Relaxed structures: ZnPd

In ZnPd, one Pd atom in 16 was replaced by In or Pt. All runs used one cell of 32 atoms, in which the atoms and the lattice relaxed.

In substituting for Pd in ZnPd (P4/mmm), 1 in 16, relaxed in PBE (VASP):
{"group": "I4/mmm", "cell": {"a": 8.152, "c": 14.197}, "sites": [["In", "2b", 0, 0, 0.5], ["Pd", "2a", 0, 0, 0], ["Pd", "4c", 0, 0.5, 0], ["Pd", "4d", 0, 0.5, 0.25], ["Pd", "4e", 0, 0, 0.251], ["Pd", "8f", 0.25, 0.25, 0.25], ["Pd", "8h", 0.2449, 0.2449, 0.5], ["Zn", "16n", 0, 0.2483, 0.1241], ["Zn", "16n", 0, 0.2605, 0.3693]]}

Pt substituting for Pd in ZnPd (P4/mmm), 1 in 16, relaxed in PBE (VASP):
{"group": "I4/mmm", "cell": {"a": 8.235, "c": 13.649}, "sites": [["Pd", "2a", 0, 0, 0], ["Pd", "4c", 0, 0.5, 0], ["Pd", "4d", 0, 0.5, 0.25], ["Pd", "4e", 0, 0, 0.2485], ["Pd", "8f", 0.25, 0.25, 0.25], ["Pd", "8h", 0.2498, 0.2498, 0], ["Pt", "2b", 0, 0, 0.5], ["Zn", "16n", 0, 0.2493, 0.3748], ["Zn", "16n", 0, 0.2505, 0.1249]]}
